Crystal record: Mg2Co2Nb2O9 (P-3c1)

The starting structure is that of Mg4Ta2O9 (P-3c1), with the Mg on one of its sites replaced by Co, and Ta replaced by Nb.

VASP relaxed the atoms and the lattice in PBE+U, with PBE PAW potentials (O, Mg, Co, Nb_pv), a 520 eV cutoff, Gaussian smearing of 0.05 eV, U = 3.32 eV on Co d and 5×5×2 k-points along the computed cell's own vectors. r2SCAN was run once at that geometry, with no U, from the same starting spins. The spins are collinear and spin–orbit coupling is left out, so no moment has an orbital part. An atom's moment is the part within a sphere round it, so the atoms' moments needn't add up to the cell's. In a test, such moments on V to Ni lay typically 0.2 to 0.4 μB from measured ordered moments. In a test, a search of spin orders like the one below ended with antiparallel spins for three in four known antiferromagnets, and with parallel ones for seven in eight ferromagnets.

Computing times, on virtual CPUs of a shared server
Method | k-points | Work | Runs | Total CPU time
PBE+U (VASP) | 5×5×2 | 1 cell of 30 atoms, relaxed | 4 | 2.1 h
r2SCAN (VASP) | 5×5×2 | 1 cell of 30 atoms, fixed geometry | 1 | 56 min
A total includes any relaxation, mostly from another method's geometry, and further runs for band edges, spin states, other properties or references, whose cells and meshes can differ.

The PBE+U formation energy is against the pure elements, each relaxed by the same method but with no U on Co. It includes the fitted corrections of Wang et al. (2021) that the Materials Project uses: −0.687 eV for each O and −1.638 eV for each Co. In a test on known compounds, such values lay typically 0.05 eV per atom from measured enthalpies, and over 0.18 in one case of ten. It doesn't show whether the crystal is stable against other compounds.

Net spin moment of the 30-atom cell: PBE+U gives 12.00 μB, r2SCAN gives 12.00 μB
Formation energy: PBE+U gives −2.610 eV/atom
Volume: PBE+U gives 11.17 Å³ per atom

In PBE+U the state given has parallel spins, and a gap at the computed k-points. Its spins started with sizes of 4 μB on Co and 0.6 μB on Nb. The crystal was first relaxed from a start with parallel spins, and two other patterns of signs were then tried at that geometry. The first state is the one given. The nearest other had antiparallel spins that cancel, and lay within 1 meV per atom of Co of it, above or below. So small a difference leaves the true order open. The relaxation kept the symmetry of the atoms and their starting spins. Any distortions of under 0.02 Å were then averaged out.

The crystal is trigonal (P-3c1). Its 30-atom cell in fractional coordinates:
a, b, c = 5.227, 5.227, 14.166 Å; α, β, γ = 90°, 90°, 120°
O 0.2908 0.2908 0.75
O 0 0.7092 0.75
O 0.7092 0 0.75
O 0.7092 0.7092 0.25
O 0 0.2908 0.25
O 0.2908 0 0.25
O 0.6804 0.6517 0.5846
O 0.3483 0.0287 0.5846
O 0.9713 0.3196 0.5846
O 0.0287 0.3483 0.9154
O 0.3196 0.9713 0.9154
O 0.6517 0.6804 0.9154
O 0.3483 0.3196 0.0846
O 0.6804 0.0287 0.0846
O 0.9713 0.6517 0.0846
O 0.0287 0.6804 0.4154
O 0.6517 0.9713 0.4154
O 0.3196 0.3483 0.4154
Mg 0.3333 0.6667 0.8081
Mg 0.6667 0.3333 0.6919
Mg 0.6667 0.3333 0.1919
Mg 0.3333 0.6667 0.3081
Co 0.3333 0.6667 0.0175
Co 0.6667 0.3333 0.4825
Co 0.6667 0.3333 0.9825
Co 0.3333 0.6667 0.5175
Nb 0 0 0.3579
Nb 0 0 0.1421
Nb 0 0 0.6421
Nb 0 0 0.8579

Spin moments in μB, in the same order of atoms:
PBE+U: 0.01 0.01 0.01 0.01 0.01 0.01 0.04 0.04 0.04 0.04 0.04 0.04 0.04 0.04 0.04 0.04 0.04 0.04 0.00 0.00 0.00 0.00 2.72 2.72 2.72 2.72 0.08 0.08 0.08 0.08
r2SCAN: 0.01 0.01 0.01 0.01 0.01 0.01 0.06 0.06 0.06 0.06 0.06 0.06 0.06 0.06 0.06 0.06 0.06 0.06 0.00 0.00 0.00 0.00 2.68 2.68 2.68 2.68 0.09 0.09 0.09 0.09

The measured lattice constant a is 5.1678 Å at 295 K (Li et al., 2018), while PBE+U gives 5.227 Å. The measured lattice constant c is 14.0967 Å at 295 K (Li et al., 2018), while PBE+U gives 14.166 Å.